Relaxed structures: Ti4TaV3C4

In Ti4TaV3C4, every Ta atom was replaced by Zr, Mo or W. Each began in the structure of Ti4TaV3C4, and the atoms and the lattice relaxed within its symmetry.

Ti4TaV3C4 (R3m), relaxed in SG4 (VASP):
{"group": "R3m", "cell": {"a": 5.926, "c": 14.372}, "sites": [["C", "3a", 0, 0, 0.1284], ["C", "9b", 0.1679, 0.3358, 0.955], ["Ta", "3a", 0, 0, 0.3819], ["Ti", "3a", 0, 0, 0.8733], ["Ti", "9b", 0.1703, 0.3406, 0.7065], ["V", "9b", 0.0176, 0.5088, 0.8773]]}

Ti4ZrV3C4 (R3m), relaxed in PBEsol (our DFT code):
{"group": "R3m", "cell": {"a": 5.982, "c": 14.565}, "sites": [["C", "3a", 0, 0, 0.1283], ["C", "9b", 0.0014, 0.5007, 0.6204], ["Ti", "3a", 0, 0, 0.871], ["Ti", "9b", 0.1732, 0.3464, 0.7044], ["V", "9b", 0.0252, 0.5126, 0.8796], ["Zr", "3a", 0, 0, 0.3872]]}

Ti4ZrV3C4 (R3m), relaxed in SG4 (VASP):
{"group": "R3m", "cell": {"a": 5.985, "c": 14.575}, "sites": [["C", "3a", 0, 0, 0.1283], ["C", "9b", 0.0014, 0.5007, 0.6205], ["Ti", "3a", 0, 0, 0.8711], ["Ti", "9b", 0.1733, 0.3466, 0.7044], ["V", "9b", 0.025, 0.5125, 0.8796], ["Zr", "3a", 0, 0, 0.3869]]}

Ti4ZrV3C4 (R3m), relaxed in r2SCAN+SOC (our DFT code):
{"group": "R3m", "cell": {"a": 6.034, "c": 14.663}, "sites": [["C", "3a", 0, 0, 0.1288], ["C", "9b", 0.0014, 0.5007, 0.6202], ["Ti", "3a", 0, 0, 0.8706], ["Ti", "9b", 0.1736, 0.3472, 0.7042], ["V", "9b", 0.0271, 0.5136, 0.8799], ["Zr", "3a", 0, 0, 0.3878]]}

Ti4ZrV3C4 (R3m), relaxed in HSE06 (our DFT code):
{"group": "R3m", "cell": {"a": 5.994, "c": 14.577}, "sites": [["C", "3a", 0, 0, 0.1296], ["C", "9b", 0.001, 0.5005, 0.62], ["Ti", "3a", 0, 0, 0.8695], ["Ti", "9b", 0.1737, 0.3474, 0.7039], ["V", "9b", 0.0285, 0.5143, 0.8802], ["Zr", "3a", 0, 0, 0.3884]]}

Ti4MoV3C4 (R3m), relaxed in PBEsol (our DFT code):
{"group": "R3m", "cell": {"a": 5.9, "c": 14.209}, "sites": [["C", "3a", 0, 0, 0.1281], ["C", "9b", 0.1689, 0.3378, 0.9557], ["Mo", "3a", 0, 0, 0.3802], ["Ti", "3a", 0, 0, 0.8742], ["Ti", "9b", 0.1685, 0.3371, 0.7071], ["V", "9b", 0.0163, 0.5082, 0.8763]]}

Ti4MoV3C4 (R3m), relaxed in SG4 (VASP):
{"group": "R3m", "cell": {"a": 5.902, "c": 14.221}, "sites": [["C", "3a", 0, 0, 0.1281], ["C", "9b", 0.1689, 0.3379, 0.9558], ["Mo", "3a", 0, 0, 0.3797], ["Ti", "3a", 0, 0, 0.8744], ["Ti", "9b", 0.1686, 0.3372, 0.7072], ["V", "9b", 0.016, 0.508, 0.8763]]}

Ti4MoV3C4 (R3m), relaxed in r2SCAN+SOC (our DFT code):
{"group": "R3m", "cell": {"a": 5.949, "c": 14.277}, "sites": [["C", "3a", 0, 0, 0.1285], ["C", "9b", 0.1689, 0.3377, 0.9553], ["Mo", "3a", 0, 0, 0.382], ["Ti", "3a", 0, 0, 0.8739], ["Ti", "9b", 0.1687, 0.3374, 0.7067], ["V", "9b", 0.0186, 0.5093, 0.8765]]}

Ti4MoV3C4 (R3m), relaxed in HSE06 (our DFT code):
{"group": "R3m", "cell": {"a": 5.937, "c": 14.058}, "sites": [["C", "3a", 0, 0, 0.1286], ["C", "9b", 0.1685, 0.337, 0.9552], ["Mo", "3a", 0, 0, 0.3858], ["Ti", "3a", 0, 0, 0.8729], ["Ti", "9b", 0.1687, 0.3374, 0.7058], ["V", "9b", 0.0214, 0.5107, 0.8765]]}

Ti4WV3C4 (R3m), relaxed in PBEsol (our DFT code):
{"group": "R3m", "cell": {"a": 5.902, "c": 14.185}, "sites": [["C", "3a", 0, 0, 0.1282], ["C", "9b", 0.1691, 0.3382, 0.9558], ["Ti", "3a", 0, 0, 0.8749], ["Ti", "9b", 0.1683, 0.3366, 0.7074], ["V", "9b", 0.0152, 0.5076, 0.8758], ["W", "3a", 0, 0, 0.38]]}

Ti4WV3C4 (R3m), relaxed in SG4 (VASP):
{"group": "R3m", "cell": {"a": 5.905, "c": 14.196}, "sites": [["C", "3a", 0, 0, 0.1282], ["C", "9b", 0.1691, 0.3382, 0.9558], ["Ti", "3a", 0, 0, 0.875], ["Ti", "9b", 0.1684, 0.3367, 0.7074], ["V", "9b", 0.015, 0.5075, 0.8758], ["W", "3a", 0, 0, 0.3797]]}

Ti4WV3C4 (R3m), relaxed in r2SCAN+SOC (our DFT code):
{"group": "R3m", "cell": {"a": 5.947, "c": 14.263}, "sites": [["C", "3a", 0, 0, 0.1285], ["C", "9b", 0.1693, 0.3386, 0.9556], ["Ti", "3a", 0, 0, 0.875], ["Ti", "9b", 0.1683, 0.3366, 0.7072], ["V", "9b", 0.017, 0.5085, 0.8759], ["W", "3a", 0, 0, 0.3806]]}

Ti4WV3C4 (R3m), relaxed in HSE06 (our DFT code):
{"group": "R3m", "cell": {"a": 5.94, "c": 14.038}, "sites": [["C", "3a", 0, 0, 0.1287], ["C", "9b", 0.1689, 0.3377, 0.9553], ["Ti", "3a", 0, 0, 0.8741], ["Ti", "9b", 0.1683, 0.3367, 0.7063], ["V", "9b", 0.0201, 0.5101, 0.8761], ["W", "3a", 0, 0, 0.3841]]}
